Relaxed structures: Ni

Films of Ni with (10-11) faces were cut to different thicknesses. Each has the bulk's composition, and bare surfaces. The in-plane lattice was held at the bulk's, and all atoms relaxed.

Ni (P63/mmc), spin-polarized, relaxed in vdW-DF2 (SIESTA):
{"group": "P6_3/mmc", "cell": {"a": 2.551, "c": 4.191}, "sites": [["Ni", "2c", "1/3", "2/3", 0.25]]}

The (10-11) surface of Ni (P63/mmc), 3.7 Å film, spin-polarized, relaxed in PBEsol (VASP):
4
Lattice="2.4468 0 0 -1.2234 4.5388 0 0 0 15.1862" pbc="T T F"
Ni 0 1.52 6.569
Ni 0 3.949 6.809
Ni 1.223 2.568 8.377
Ni 0 0.458 8.617

The (10-11) surface of Ni (P63/mmc), 3.7 Å film, spin-polarized, relaxed in vdW-DF2 (SIESTA):
4
Lattice="2.5508 0 0 -1.2754 4.738 0 0 0 15.1862" pbc="T T F"
Ni 0 1.574 6.531
Ni 0 4.109 6.758
Ni 1.275 2.694 8.428
Ni 0 0.491 8.656

The (10-11) surface of Ni (P63/mmc), 5.6 Å film, spin-polarized, relaxed in PBEsol (VASP):
6
Lattice="2.4468 0 0 -1.2234 4.5388 0 0 0 17.0601" pbc="T T F"
Ni 0 1.541 6.558
Ni 0 3.999 6.823
Ni 1.223 2.549 8.359
Ni 0 0.419 8.702
Ni 0 3.508 10.237
Ni 1.223 1.427 10.502

The (10-11) surface of Ni (P63/mmc), 5.6 Å film, spin-polarized, relaxed in vdW-DF2 (SIESTA):
6
Lattice="2.5508 0 0 -1.2754 4.738 0 0 0 17.0601" pbc="T T F"
Ni 0 1.623 6.475
Ni 0 4.183 6.741
Ni 1.275 2.668 8.347
Ni 0 0.43 8.713
Ni 0 3.653 10.319
Ni 1.275 1.475 10.585

The (10-11) surface of Ni (P63/mmc), 7.5 Å film, spin-polarized, relaxed in PBEsol (VASP):
8
Lattice="2.4468 0 0 -1.2234 4.5388 0 0 0 18.934" pbc="T T F"
Ni 0 1.532 6.562
Ni 0 3.982 6.816
Ni 1.223 2.546 8.371
Ni 0 0.427 8.687
Ni 0 3.53 10.247
Ni 1.223 1.411 10.563
Ni 1.223 4.514 12.118
Ni 0 2.426 12.372

The (10-11) surface of Ni (P63/mmc), 7.5 Å film, spin-polarized, relaxed in vdW-DF2 (SIESTA):
8
Lattice="2.5508 0 0 -1.2754 4.738 0 0 0 18.934" pbc="T T F"
Ni 0 1.594 6.442
Ni 0 4.144 6.693
Ni 1.275 2.663 8.329
Ni 0 0.443 8.645
Ni 0 3.688 10.289
Ni 1.275 1.468 10.606
Ni 1.275 4.725 12.241
Ni 0 2.537 12.492

The (10-11) surface of Ni (P63/mmc), 9.4 Å film, spin-polarized, relaxed in PBEsol (VASP):
10
Lattice="2.4468 0 0 -1.2234 4.5388 0 0 0 20.8079" pbc="T T F"
Ni 0 1.537 6.558
Ni 0 3.99 6.818
Ni 1.223 2.551 8.367
Ni 0 0.433 8.686
Ni 0 3.525 10.248
Ni 1.223 1.421 10.56
Ni 1.223 4.514 12.122
Ni 0 2.396 12.441
Ni 1.223 0.957 13.99
Ni 1.223 3.409 14.25

The (10-11) surface of Ni (P63/mmc), 9.4 Å film, spin-polarized, relaxed in vdW-DF2 (SIESTA):
10
Lattice="2.5508 0 0 -1.2754 4.738 0 0 0 20.8079" pbc="T T F"
Ni 0 1.603 6.399
Ni 0 4.156 6.655
Ni 1.275 2.671 8.281
Ni 0 0.451 8.604
Ni 0 3.682 10.245
Ni 1.275 1.482 10.563
Ni 1.275 4.712 12.204
Ni 0 2.493 12.527
Ni 1.275 1.008 14.153
Ni 1.275 3.561 14.409
